Relaxed structures: NiAuSn8

In NiAuSn8, every Ni atom was replaced by Co, Cu, Pd or Ag. Each began in the structure of NiAuSn8, and the atoms and the lattice relaxed within its symmetry.

NiAuSn8 (C222), relaxed in PBE (SIESTA):
{"group": "C222", "cell": {"a": 6.553, "b": 11.691, "c": 6.594}, "sites": [["Au", "2a", 0, 0, 0], ["Ni", "2c", 0, 0.5, 0.5], ["Sn", "8l", 0.1533, 0.3721, 0.1823], ["Sn", "8l", 0.1785, 0.1238, 0.6572]]}

CoAuSn8 (C222), relaxed in PBE (SIESTA):
{"group": "C222", "cell": {"a": 6.56, "b": 11.597, "c": 6.554}, "sites": [["Au", "2a", 0, 0, 0], ["Co", "2c", 0, 0.5, 0.5], ["Sn", "8l", 0.1512, 0.3719, 0.1827], ["Sn", "8l", 0.182, 0.122, 0.6543]]}

CuAuSn8 (C222), relaxed in PBE (SIESTA):
{"group": "C222", "cell": {"a": 6.595, "b": 11.841, "c": 6.644}, "sites": [["Au", "2a", 0, 0, 0], ["Cu", "2c", 0, 0.5, 0.5], ["Sn", "8l", 0.1574, 0.3708, 0.1762], ["Sn", "8l", 0.1725, 0.1265, 0.6607]]}

PdAuSn8 (C222), relaxed in PBEsol (VASP):
{"group": "C222", "cell": {"a": 6.461, "b": 11.505, "c": 6.499}, "sites": [["Au", "2a", 0, 0, 0], ["Pd", "2c", 0, 0.5, 0.5], ["Sn", "8l", 0.1577, 0.3709, 0.1738], ["Sn", "8l", 0.169, 0.1266, 0.6624]]}

PdAuSn8 (C222), relaxed in PBE (SIESTA):
{"group": "C222", "cell": {"a": 6.63, "b": 11.783, "c": 6.662}, "sites": [["Au", "2a", 0, 0, 0], ["Pd", "2c", 0, 0.5, 0.5], ["Sn", "8l", 0.1572, 0.3707, 0.1742], ["Sn", "8l", 0.17, 0.1265, 0.6618]]}

AgAuSn8 (C222), relaxed in PBE (SIESTA):
{"group": "C222", "cell": {"a": 6.678, "b": 11.857, "c": 6.791}, "sites": [["Ag", "2c", 0, 0.5, 0.5], ["Au", "2a", 0, 0, 0], ["Sn", "8l", 0.1584, 0.13, 0.6675], ["Sn", "8l", 0.1605, 0.3698, 0.1657]]}

AgAuSn8 (C222), held on the lattice of NiAuSn8, relaxed in PBEsol (VASP):
{"group": "C222", "cell": {"a": 6.398, "b": 11.424, "c": 6.426}, "sites": [["Ag", "2c", 0, 0.5, 0.5], ["Au", "2a", 0, 0, 0], ["Sn", "8l", 0.1597, 0.1316, 0.6669], ["Sn", "8l", 0.1598, 0.3682, 0.1673]]}

AgAuSn8 (C222), held on the lattice of NiAuSn8, relaxed in PBE (SIESTA):
{"group": "C222", "cell": {"a": 6.554, "b": 11.691, "c": 6.593}, "sites": [["Ag", "2c", 0, 0.5, 0.5], ["Au", "2a", 0, 0, 0], ["Sn", "8l", 0.1593, 0.1317, 0.6668], ["Sn", "8l", 0.1599, 0.368, 0.1666]]}
